Relaxed structures: MgPb3TeS2Se

Hydrostatic pressure was applied to MgPb3TeS2Se. The atoms and the lattice relaxed at each pressure.

MgPb3TeS2Se (P1), relaxed in HSE06 (VASP):
16
Lattice="-7.1582 2.1438 0.1476 -0.0308 8.4724 0.0245 1.4621 -4.262 -7.3687" pbc="T T T"
Pb -5.675 2.337 -7.18
Pb -5.647 6.13 -7.086
S -0.716 -2.216 -6.238
S -0.94 2.074 -6.165
Mg -2.144 -0.212 -5.587
Mg -2.336 4.273 -5.518
Se -4.186 6.434 -4.56
Se -4.596 2.222 -4.495
Pb 0.679 2.23 -3.861
Pb -6.334 -0.05 -3.773
Te -1.231 0.011 -2.857
S -1.565 4.242 -2.935
Pb -3.159 2.226 -1.843
Pb -3.185 6.275 -1.782
Te -5.298 4.263 -0.548
S -5.178 8.477 -0.367

MgPb3TeS2Se (P1), relaxed in r2SCAN (VASP):
16
Lattice="-7.1637 2.1425 0.1411 -0.0314 8.4653 0.0246 1.4568 -4.2586 -7.3696" pbc="T T T"
Pb -5.71 2.334 -7.203
Pb -5.68 6.124 -7.089
S -0.717 -2.221 -6.241
S -0.969 2.07 -6.166
Mg -2.162 -0.219 -5.59
Mg -2.361 4.263 -5.514
Se -4.171 6.419 -4.573
Se -4.581 2.232 -4.511
Pb 0.687 2.242 -3.857
Pb -6.323 -0.053 -3.762
Te -1.224 0.009 -2.862
S -1.547 4.245 -2.926
Pb -3.164 2.218 -1.838
Pb -3.195 6.287 -1.762
Te -5.316 4.257 -0.562
S -5.18 8.47 -0.402

MgPb3TeS2Se (P1), at 0.5 GPa, relaxed in HSE06 (VASP):
16
Lattice="-7.0982 2.1363 0.1251 -0.0323 8.437 0.021 1.4294 -4.2416 -7.3216" pbc="T T T"
Pb -5.687 2.326 -7.165
Pb -5.652 6.106 -7.06
S -0.718 -2.208 -6.212
S -0.953 2.066 -6.145
Mg -2.167 -0.207 -5.559
Mg -2.374 4.245 -5.478
Se -4.141 6.387 -4.56
Se -4.514 2.229 -4.502
Pb -6.285 -0.05 -3.754
Pb 0.68 2.233 -3.829
Te -1.216 0.009 -2.853
S -1.518 4.239 -2.902
Pb -3.141 2.214 -1.825
Pb -3.181 6.276 -1.75
Te -5.272 4.241 -0.575
S -5.138 8.44 -0.432

MgPb3TeS2Se (P1), at 0.5 GPa, relaxed in PBEsol (VASP):
16
Lattice="-6.9691 2.0825 0.0565 0.004 8.3426 0.0263 1.3174 -4.1934 -7.1963" pbc="T T T"
Pb 1.188 0.149 -7.155
Pb 1.272 3.956 -7.031
S -0.756 -2.129 -6.152
S -0.962 2.063 -6.103
Mg -2.336 -0.079 -5.44
Mg -2.409 4.162 -5.398
Se -4.295 2.1 -4.536
Se -4.037 6.247 -4.542
Pb -6.276 4.304 -3.683
Pb -6.206 8.211 -3.645
S -1.369 4.172 -2.86
Te -1.176 -0.009 -2.818
Pb -3.137 2.114 -1.752
Pb -3.152 6.241 -1.7
Te -5.206 4.168 -0.671
S -5.004 8.331 -0.592

MgPb3TeS2Se (P1), at 0.5 GPa, relaxed in r2SCAN (VASP):
16
Lattice="-7.1165 2.1338 0.1234 -0.0314 8.4301 0.024 1.43 -4.2406 -7.329" pbc="T T T"
Pb 1.394 0.186 -7.309
Pb -5.687 6.1 -7.062
S -0.719 -2.212 -6.22
S -0.978 2.061 -6.147
Mg -2.181 -0.214 -5.564
Mg -2.389 4.235 -5.481
Se -4.135 6.377 -4.57
Se -4.516 2.23 -4.513
Pb 0.689 2.24 -3.828
Pb -6.287 -0.058 -3.742
Te -1.211 0.007 -2.856
S -1.509 4.237 -2.9
Pb -3.152 2.204 -1.821
Pb -3.193 6.282 -1.736
Te -5.294 4.237 -0.582
S -5.147 8.435 -0.45

MgPb3TeS2Se (P1), at 1 GPa, relaxed in HSE06 (VASP):
16
Lattice="-7.0573 2.1256 0.1106 -0.0297 8.4026 0.0213 1.4057 -4.2243 -7.2848" pbc="T T T"
Pb 1.36 0.183 -7.258
Pb -5.656 6.083 -7.033
S -0.719 -2.196 -6.192
S -0.961 2.059 -6.125
Mg -2.187 -0.197 -5.532
Mg -2.391 4.219 -5.449
Se -4.107 6.347 -4.554
Se -4.458 2.218 -4.503
Pb 0.682 2.229 -3.803
Pb -6.254 -0.059 -3.731
S -1.482 4.227 -2.88
Te -1.205 0.007 -2.845
Pb -3.132 2.196 -1.81
Pb -3.176 6.267 -1.728
Te -5.252 4.221 -0.591
S -5.106 8.405 -0.473

MgPb3TeS2Se (P1), at 1 GPa, relaxed in PBEsol (VASP):
16
Lattice="-6.9503 2.0721 0.0539 0.0072 8.3116 0.0278 1.3096 -4.1786 -7.1723" pbc="T T T"
Pb 1.164 0.138 -7.129
Pb 1.256 3.948 -7.002
S -0.751 -2.118 -6.134
S -0.962 2.058 -6.085
Mg -2.349 -0.062 -5.416
Mg -2.404 4.14 -5.378
Se -4.272 2.082 -4.528
Se -4.014 6.221 -4.533
Pb -6.255 4.289 -3.673
Pb -6.182 8.17 -3.617
S -1.356 4.152 -2.852
Te -1.167 -0.009 -2.812
Pb -3.136 2.094 -1.74
Pb -3.144 6.22 -1.695
Te -5.193 4.152 -0.675
S -4.987 8.299 -0.601

MgPb3TeS2Se (P1), at 1 GPa, relaxed in r2SCAN (VASP):
16
Lattice="-7.0804 2.1245 0.1103 -0.0298 8.3978 0.0251 1.4089 -4.2251 -7.2948" pbc="T T T"
Pb 1.349 0.18 -7.277
Pb -5.691 6.078 -7.035
S -0.721 -2.201 -6.201
S -0.985 2.053 -6.128
Mg -2.198 -0.206 -5.539
Mg -2.405 4.209 -5.455
Se -4.107 6.342 -4.563
Se -4.468 2.22 -4.511
Pb 0.69 2.235 -3.804
Pb -6.261 -0.066 -3.72
S -1.478 4.225 -2.881
Te -1.201 0.005 -2.849
Pb -3.145 2.187 -1.807
Pb -3.188 6.27 -1.719
Te -5.275 4.218 -0.597
S -5.118 8.403 -0.485

MgPb3TeS2Se (P1), at 1.5 GPa, relaxed in HSE06 (VASP):
16
Lattice="-7.0222 2.1139 0.099 -0.025 8.3714 0.024 1.3846 -4.2103 -7.2538" pbc="T T T"
Pb 1.316 0.175 -7.225
Pb -5.656 6.06 -7.006
S -0.722 -2.181 -6.174
S -0.965 2.052 -6.108
Mg -2.208 -0.182 -5.506
Mg -2.399 4.193 -5.425
Se -4.409 2.197 -4.503
Se -4.078 6.313 -4.545
Pb 0.686 2.222 -3.781
Pb -6.231 -0.075 -3.709
S -1.452 4.21 -2.867
Te -1.195 0.005 -2.837
Pb -3.127 2.175 -1.793
Pb -3.167 6.252 -1.714
Te -5.233 4.202 -0.605
S -5.075 8.374 -0.502

MgPb3TeS2Se (P1), at 1.5 GPa, relaxed in PBEsol (VASP):
16
Lattice="-6.9348 2.0642 0.0515 0.0078 8.2822 0.0299 1.3035 -4.1657 -7.148" pbc="T T T"
Pb 1.146 0.132 -7.104
Pb 1.241 3.935 -6.973
S -0.747 -2.11 -6.117
S -0.966 2.049 -6.065
Mg -2.351 -0.059 -5.397
Mg -2.402 4.122 -5.356
Se -4.259 2.073 -4.518
Se -3.998 6.198 -4.521
Pb -6.237 4.276 -3.661
Pb -6.162 8.136 -3.592
Te -1.16 -0.009 -2.805
S -1.35 4.136 -2.844
Pb -3.134 2.079 -1.728
Pb -3.138 6.199 -1.687
Te -5.185 4.137 -0.675
S -4.975 8.27 -0.609

MgPb3TeS2Se (P1), at 1.5 GPa, relaxed in r2SCAN (VASP):
16
Lattice="-7.0452 2.1109 0.1005 -0.0229 8.3667 0.0282 1.3884 -4.2111 -7.2657" pbc="T T T"
Pb 1.307 0.172 -7.244
Pb -5.688 6.055 -7.008
S -0.723 -2.184 -6.184
S -0.984 2.046 -6.111
Mg -2.22 -0.187 -5.511
Mg -2.406 4.185 -5.43
Se -4.077 6.306 -4.553
Se -4.419 2.192 -4.513
Pb 0.695 2.227 -3.783
Pb -6.238 -0.084 -3.697
S -1.449 4.204 -2.873
Te -1.191 0.002 -2.841
Pb -3.14 2.165 -1.791
Pb -3.177 6.253 -1.707
Te -5.254 4.199 -0.607
S -5.084 8.37 -0.509
